InGe2 (I4/mmm)

This crystal was modelled from InSn2 (I4/mmm) by replacing Sn by Ge.

Method
The geometry is from PBEsol (our DFT code, 420 eV cutoff) under symmetry constraints. Values from the hybrid HSE06 (our DFT code), the machine-learned potential MACE-MPA-0 and LDA (VASP) follow a separate relaxation.

Computing times, on virtual CPUs of a shared AMD EPYC server
Method | k-points | One run
PBEsol (our DFT code) | 11×11×11 | 22 s on 1 CPU
LDA (VASP) | 11×11×11 | not given
HSE06 (our DFT code) | 9×9×9 | 31 s on 4 CPUs
RPA@r2SCAN (VASP) | n/a | not given
MACE-MPA-0 | n/a | under 1 s on 1 CPU
One run is the wall time to compute the 3-atom cell from scratch, at fixed geometry with those k-points, plus any analysis of its bands, orbitals and charges, which differs between methods. The RPA's time for a cell covers about twenty starts of its program, on the primitive cell and several k-meshes, which count as one run.

PBEsol: This metal's shear constants change too much with the k-mesh or smearing to give. The Fermi velocity is from interpolated bands, which at times puts it 10 to 20% too low. HSE06 tends to make a metal's bands too wide and its moments too large, so a GGA is often nearer to measurement. The density of states is a broadened average over interpolated bands, and can be 20% or more from the value at the Fermi level itself.

Structure
{"space_group": "I4/mmm (No. 139)", "abc_angstrom": [3.154, 3.154, 12.653], "angles": [90, 90, 90], "sites": [["In", "2a", 0, 0, 0], ["Ge", "4e", 0, 0, 0.3191]]}

Stability
At 0 K, MACE-MPA-0 finds almost no stiffness against one strain. In PBEsol it is unstable against its elements. The RPA's numerical error is about 5 meV per atom in a crystal with a clear gap and 15 in one without, or at times three times that, so it doesn't resolve smaller differences. In RPA@r2SCAN (VASP), at the PBEsol geometry and so with some strain energy, this crystal's formation energy from the elements is 0.371 eV/atom.

Properties
Property | PBEsol | HSE06 | MACE-MPA-0 | LDA
Formation energy (eV/atom) | 0.193 | 0.316 | 0.211 | 0.217
Volume per atom (Å³) | 20.98 | 21.34 | 22.37 | 20.43
Density of states at E_F (states/eV per atom) | 0.44 | 0.39 | n/a | 0.44
Highest phonon at Γ (cm⁻¹) | 122 | 122 | 113 | n/a
Mean Fermi velocity (10⁵ m/s) | 11.6 | 12.8 | n/a | 11.8

It has no band gap in PBEsol. It has none in HSE06 either. r2SCAN in our DFT code has no result, as it relaxes the crystal to another structure.